Relaxed structures: HgZn3S4

The amount of Cl in HgZn3S4 was varied, by putting it in place of one S atom in cells of 32, 16 and 8 atoms. In each cell the atoms and the lattice relaxed.

HgZn3S4 (P-43m), relaxed in LDA (GPAW):
{"group": "P-43m", "cell": {"a": 5.416}, "sites": [["Hg", "1a", 0, 0, 0], ["S", "4e", 0.2649, 0.2649, 0.7351], ["Zn", "3c", 0, 0.5, 0.5]]}

HgZn3S4 (P-43m), relaxed in r2SCAN+SOC (our DFT code):
{"group": "P-43m", "cell": {"a": 5.516}, "sites": [["Hg", "1a", 0, 0, 0], ["S", "4e", 0.2638, 0.2638, 0.7362], ["Zn", "3c", 0, 0.5, 0.5]]}

Cl substituting for S in HgZn3S4 (P-43m), 6.25% Cl, relaxed in r2SCAN (our DFT code):
{"group": "R3m", "cell": {"a": 15.767, "c": 9.591}, "sites": [["Cl", "3a", 0, 0, 0.2688], ["Hg", "3a", 0, 0, 0.966], ["Hg", "9b", 0.1673, 0.3345, 0.3344], ["S", "9b", 0.0901, 0.1801, 0.9124], ["S", "9b", 0.1554, 0.0777, 0.5791], ["S", "9b", 0.167, 0.334, 0.5987], ["S", "18c", 0.0868, 0.4114, 0.9122], ["Zn", "9b", 0.0843, 0.1687, 0.6658], ["Zn", "9b", 0.1811, 0.0905, 0.3406], ["Zn", "18c", 0.0835, 0.4158, 0.6666]]}

Cl substituting for S in HgZn3S4 (P-43m), 6.25% Cl, relaxed in PBEsol (our DFT code):
{"group": "R3m", "cell": {"a": 15.653, "c": 9.527}, "sites": [["Cl", "3a", 0, 0, 0.7668], ["Hg", "3a", 0, 0, 0.4654], ["Hg", "9b", 0.1674, 0.3348, 0.834], ["S", "9b", 0.0898, 0.1796, 0.413], ["S", "9b", 0.1555, 0.0777, 0.0795], ["S", "9b", 0.1669, 0.3339, 0.098], ["S", "18c", 0.0866, 0.4115, 0.4123], ["Zn", "9b", 0.0843, 0.1687, 0.1662], ["Zn", "9b", 0.1803, 0.0901, 0.8403], ["Zn", "18c", 0.0834, 0.4155, 0.1668]]}

Cl substituting for S in HgZn3S4 (P-43m), 6.25% Cl, relaxed in r2SCAN+SOC (our DFT code):
{"group": "R3m", "cell": {"a": 15.752, "c": 9.585}, "sites": [["Cl", "3a", 0, 0, 0.268], ["Hg", "3a", 0, 0, 0.9639], ["Hg", "9b", 0.1673, 0.3346, 0.3342], ["S", "9b", 0.0899, 0.1797, 0.9127], ["S", "9b", 0.1557, 0.0779, 0.5795], ["S", "9b", 0.167, 0.334, 0.598], ["S", "18c", 0.0867, 0.4116, 0.9124], ["Zn", "9b", 0.0844, 0.1688, 0.6659], ["Zn", "9b", 0.1809, 0.0904, 0.3407], ["Zn", "18c", 0.0835, 0.4157, 0.6668]]}

Cl substituting for S in HgZn3S4 (P-43m), 12.5% Cl, relaxed in r2SCAN (our DFT code):
{"group": "R3m", "cell": {"a": 7.932, "c": 19.249}, "sites": [["Cl", "3a", 0, 0, 0.3608], ["Hg", "3a", 0, 0, 0.5069], ["Hg", "3a", 0, 0, 0.999], ["S", "3a", 0, 0, 0.8669], ["S", "9b", 0.0183, 0.5091, 0.3785], ["S", "9b", 0.0277, 0.5138, 0.8782], ["Zn", "9b", 0.0019, 0.501, 0.502], ["Zn", "9b", 0.1794, 0.3587, 0.3301]]}

Cl substituting for S in HgZn3S4 (P-43m), 12.5% Cl, relaxed in PBEsol (our DFT code):
{"group": "R3m", "cell": {"a": 7.876, "c": 19.11}, "sites": [["Cl", "3a", 0, 0, 0.3623], ["Hg", "3a", 0, 0, 0.5082], ["Hg", "3a", 0, 0, 0.9991], ["S", "3a", 0, 0, 0.8672], ["S", "9b", 0.0173, 0.5086, 0.3782], ["S", "9b", 0.0267, 0.5133, 0.8777], ["Zn", "9b", 0.0026, 0.5013, 0.5015], ["Zn", "9b", 0.1785, 0.357, 0.3304]]}

Cl substituting for S in HgZn3S4 (P-43m), 12.5% Cl, relaxed in r2SCAN+SOC (our DFT code):
{"group": "R3m", "cell": {"a": 7.924, "c": 19.24}, "sites": [["Cl", "3a", 0, 0, 0.361], ["Hg", "3a", 0, 0, 0.5075], ["Hg", "3a", 0, 0, 0.999], ["S", "3a", 0, 0, 0.8672], ["S", "9b", 0.0175, 0.5088, 0.3783], ["S", "9b", 0.0269, 0.5135, 0.878], ["Zn", "9b", 0.002, 0.501, 0.5019], ["Zn", "9b", 0.1791, 0.3582, 0.3302]]}

Cl substituting for S in HgZn3S4 (P-43m), 25% Cl, relaxed in r2SCAN (our DFT code):
{"group": "R3m", "cell": {"a": 8.233, "c": 9.29}, "sites": [["Cl", "3a", 0, 0, 0.7357], ["Hg", "3a", 0, 0, 0.0788], ["S", "9b", 0.1847, 0.3694, 0.0752], ["Zn", "9b", 0.0214, 0.5107, 0.9866]]}

Cl substituting for S in HgZn3S4 (P-43m), 25% Cl, relaxed in PBEsol (our DFT code):
{"group": "R3m", "cell": {"a": 8.116, "c": 9.311}, "sites": [["Cl", "3a", 0, 0, 0.7339], ["Hg", "3a", 0, 0, 0.0902], ["S", "9b", 0.1836, 0.3671, 0.0737], ["Zn", "9b", 0.0174, 0.5087, 0.985]]}

Cl substituting for S in HgZn3S4 (P-43m), 25% Cl, relaxed in LDA (GPAW):
{"group": "R3m", "cell": {"a": 7.995, "c": 9.098}, "sites": [["Cl", "3a", 0, 0, 0.7373], ["Hg", "3a", 0, 0, 0.0797], ["S", "9b", 0.1832, 0.3664, 0.0731], ["Zn", "9b", 0.0126, 0.5063, 0.9879]]}

Cl substituting for S in HgZn3S4 (P-43m), 25% Cl, relaxed in r2SCAN+SOC (our DFT code):
{"group": "R3m", "cell": {"a": 8.206, "c": 9.322}, "sites": [["Cl", "3a", 0, 0, 0.7352], ["Hg", "3a", 0, 0, 0.0828], ["S", "9b", 0.1841, 0.3682, 0.0748], ["Zn", "9b", 0.0208, 0.5104, 0.9859]]}
